Relaxed structures: In7P5Sb2

One point defect at a time was put into In7P5Sb2: P vacancy (site 4 of 5); P-on-Sb antisite (site 1 of 2); H interstitial. The perfect cell has 28 atoms. Its lattice was held, and the atoms relaxed.

In7P5Sb2 (P1), relaxed in r2SCAN:
28
Lattice="-7.1217 2.1539 -0.0113 0 8.6157 0 1.2743 4.3078 -12.8598" pbc="T T T"
Sb -1.258 8.615 -12.473
Sb -1.258 12.923 -12.473
In -1.805 6.461 -10.806
In -1.805 10.769 -10.806
Sb -4.575 6.462 -10.537
Sb -4.575 10.77 -10.537
In -5.317 8.617 -8.955
In -5.317 12.925 -8.955
P -0.717 6.462 -8.501
P -0.717 10.77 -8.501
In -1.397 4.308 -7.239
In -1.397 8.616 -7.239
P -3.946 4.308 -6.786
P -3.946 8.616 -6.786
In -4.591 6.462 -5.506
In -4.591 10.77 -5.506
P -0.028 4.308 -5.052
P -0.028 8.615 -5.052
In -0.673 2.154 -3.765
In -0.673 6.462 -3.765
P -3.225 6.461 -3.328
P -3.225 10.769 -3.328
In -3.91 4.308 -2.069
In -3.91 8.616 -2.069
P -6.42 4.307 -1.599
P -6.42 8.615 -1.599
In -6.95 6.462 -0.272
In -6.95 10.769 -0.272

In7P5Sb2 (P1), relaxed in PBEsol:
28
Lattice="-7.0865 2.1413 -0.0093 0 8.5652 0 1.2715 4.2826 -12.8097" pbc="T T T"
Sb -1.251 8.564 -12.426
Sb -1.251 12.846 -12.426
In -1.789 6.423 -10.753
In -1.789 10.706 -10.753
Sb -4.549 6.425 -10.503
Sb -4.549 10.708 -10.503
In -5.288 8.567 -8.91
In -5.288 12.85 -8.91
P -0.708 6.424 -8.462
P -0.708 10.707 -8.462
In -1.388 4.283 -7.207
In -1.388 8.566 -7.207
P -3.922 4.283 -6.757
P -3.922 8.565 -6.757
In -4.568 6.424 -5.482
In -4.568 10.707 -5.482
P -0.026 4.282 -5.032
P -0.026 8.565 -5.032
In -0.67 2.141 -3.753
In -0.67 6.424 -3.753
P -3.207 6.423 -3.314
P -3.207 10.706 -3.314
In -3.893 4.282 -2.064
In -3.893 8.565 -2.064
P -6.391 4.282 -1.595
P -6.391 8.564 -1.595
In -6.915 6.423 -0.277
In -6.915 10.706 -0.277

A neutral P vacancy (site 4 of 5) in In7P5Sb2 (P1), 28-atom cell, relaxed in r2SCAN:
27
Lattice="-7.1217 2.1539 -0.0113 0 8.6157 0 1.2743 4.3078 -12.8598" pbc="T T T"
Sb -1.382 8.658 -12.638
Sb -1.341 12.879 -12.632
In -1.84 6.462 -10.936
In -1.809 10.77 -10.848
Sb -4.605 6.455 -10.529
Sb -4.587 10.771 -10.445
In -5.304 8.576 -8.863
In -5.32 12.959 -8.859
P -0.739 6.462 -8.579
P -0.748 10.77 -8.505
In -1.416 4.336 -7.264
In -1.442 8.588 -7.258
P -3.94 4.408 -6.67
P -3.959 8.507 -6.657
In -4.512 10.774 -5.544
P -0.012 4.279 -5.051
P -0.013 8.662 -5.08
In -4.446 6.436 -4.967
In -0.252 6.473 -3.812
In -0.742 2.17 -3.706
P -3.274 10.765 -3.314
In -3.97 4.481 -2.381
In -3.912 8.433 -2.356
P -6.433 4.329 -1.586
P -6.391 8.598 -1.509
In -6.982 10.799 -0.262
In -7.027 6.434 -0.198

A neutral P vacancy (site 4 of 5) in In7P5Sb2 (P1), 28-atom cell, relaxed in PBEsol:
27
Lattice="-7.0865 2.1413 -0.0093 0 8.5652 0 1.2715 4.2826 -12.8097" pbc="T T T"
Sb -1.393 8.606 -12.604
Sb -1.352 12.8 -12.612
In -1.827 6.418 -10.887
In -1.781 10.708 -10.798
Sb -4.585 6.416 -10.498
Sb -4.552 10.711 -10.411
In -5.272 8.529 -8.816
In -5.285 12.883 -8.804
P -0.731 6.423 -8.543
P -0.737 10.706 -8.462
In -1.402 4.311 -7.224
In -1.429 8.535 -7.218
P -3.915 4.386 -6.629
P -3.936 8.459 -6.624
In -4.486 10.711 -5.496
P -0.009 8.61 -5.052
P -0.009 4.247 -5.024
In -4.43 6.411 -4.949
In -0.277 6.431 -3.776
In -0.745 2.152 -3.682
P -3.262 10.702 -3.268
In -3.931 4.503 -2.421
In -3.895 8.336 -2.405
P -6.381 4.311 -1.583
P -6.348 8.545 -1.49
In -6.955 10.744 -0.278
In -7.004 6.395 -0.203

A neutral P-on-Sb antisite (site 1 of 2) in In7P5Sb2 (P1), 28-atom cell, relaxed in r2SCAN:
28
Lattice="-7.1217 2.1539 -0.0113 0 8.6157 0 1.2743 4.3078 -12.8598" pbc="T T T"
P -1.251 8.614 -12.472
Sb -1.268 12.927 -12.467
In -1.784 10.634 -10.952
In -1.767 6.6 -10.93
Sb -4.539 6.495 -10.552
Sb -4.565 10.737 -10.563
In -5.269 12.921 -8.987
In -5.309 8.621 -8.921
P -0.725 6.489 -8.57
P -0.703 10.741 -8.606
In -1.388 4.297 -7.325
In -1.377 8.627 -7.255
P -3.931 4.302 -6.793
P -3.929 8.621 -6.743
In -4.583 6.442 -5.478
In -4.572 10.79 -5.457
P -0.042 4.301 -5.094
P -0.027 8.623 -5.045
In -0.683 6.455 -3.772
In -0.667 2.161 -3.743
P -3.23 6.432 -3.274
P -3.23 2.18 -3.241
In -3.938 8.598 -2.045
In -3.857 4.323 -1.877
P -6.469 8.583 -1.576
P -6.422 4.339 -1.548
In -6.966 10.77 -0.278
In -0.011 4.305 -0.202

A neutral P-on-Sb antisite (site 1 of 2) in In7P5Sb2 (P1), 28-atom cell, relaxed in PBEsol:
28
Lattice="-7.0865 2.1413 -0.0093 0 8.5652 0 1.2715 4.2826 -12.8097" pbc="T T T"
P -1.242 8.563 -12.426
Sb -1.263 12.852 -12.418
In -1.748 6.566 -10.884
In -1.766 10.569 -10.907
Sb -4.512 6.461 -10.517
Sb -4.537 10.671 -10.526
In -5.282 8.571 -8.869
In -5.242 12.846 -8.943
P -0.696 10.678 -8.572
P -0.719 6.451 -8.535
In -1.378 4.271 -7.294
In -1.366 8.578 -7.223
P -3.907 4.277 -6.766
P -3.903 8.57 -6.71
In -4.561 6.403 -5.452
In -4.549 10.728 -5.43
P -0.041 4.275 -5.075
P -0.024 8.572 -5.025
In -0.681 6.417 -3.759
In -0.665 2.149 -3.73
P -3.213 6.392 -3.261
P -3.213 2.167 -3.226
In -3.921 8.547 -2.04
In -3.838 4.297 -1.869
P -6.438 8.532 -1.57
P -6.391 4.315 -1.544
In -6.934 10.707 -0.283
In -0.014 4.279 -0.208

A neutral H interstitial in In7P5Sb2 (P1), 28-atom cell, relaxed in r2SCAN:
29
Lattice="-7.1217 2.1539 -0.0113 0 8.6157 0 1.2743 4.3078 -12.8598" pbc="T T T"
Sb -1.249 8.64 -12.455
Sb -1.323 12.97 -12.433
In -1.839 6.518 -10.767
In -1.782 10.783 -10.788
Sb -4.55 10.79 -10.504
Sb -4.589 6.543 -10.391
In -5.329 12.928 -8.926
In -5.333 8.696 -8.843
P -0.736 6.488 -8.478
P -0.718 10.754 -8.497
In -1.397 4.296 -7.282
In -1.41 8.626 -7.21
P -3.928 4.299 -6.786
P -3.939 8.647 -6.712
In -4.567 6.447 -5.518
In -4.582 10.796 -5.469
P -0.004 4.249 -5.133
P -0.016 8.614 -5.039
In -0.657 6.39 -3.902
In -0.682 2.155 -3.783
P -3.16 6.41 -3.364
P -3.214 10.776 -3.303
In -3.773 8.562 -2.121
In -3.865 4.309 -2.047
P -6.297 8.252 -1.835
P -6.384 4.396 -1.65
H -6.555 9.488 -1.075
In -6.942 6.405 -0.208
In -7.011 2.564 -0.035

A neutral H interstitial in In7P5Sb2 (P1), 28-atom cell, relaxed in PBEsol:
29
Lattice="-7.0865 2.1413 -0.0093 0 8.5652 0 1.2715 4.2826 -12.8097" pbc="T T T"
Sb -1.228 8.585 -12.408
Sb -1.339 12.882 -12.381
In -1.812 6.478 -10.72
In -1.76 10.704 -10.731
Sb -4.518 10.718 -10.468
Sb -4.555 6.492 -10.36
In -5.296 12.842 -8.89
In -5.302 8.635 -8.815
P -0.705 10.691 -8.451
P -0.724 6.444 -8.441
In -1.387 4.271 -7.245
In -1.401 8.571 -7.182
P -3.905 4.275 -6.76
P -3.915 8.591 -6.693
In -4.544 6.41 -5.496
In -4.558 10.728 -5.457
P 0 4.231 -5.104
P -0.011 8.564 -5.026
In -0.661 6.363 -3.885
In -0.676 2.141 -3.775
P -3.151 6.378 -3.348
P -3.191 10.717 -3.302
In -3.759 8.525 -2.121
In -3.838 4.281 -2.039
P -6.268 8.225 -1.825
P -6.346 4.359 -1.65
H -6.554 9.446 -1.041
In -6.895 6.368 -0.215
In -7.013 2.584 -0.012
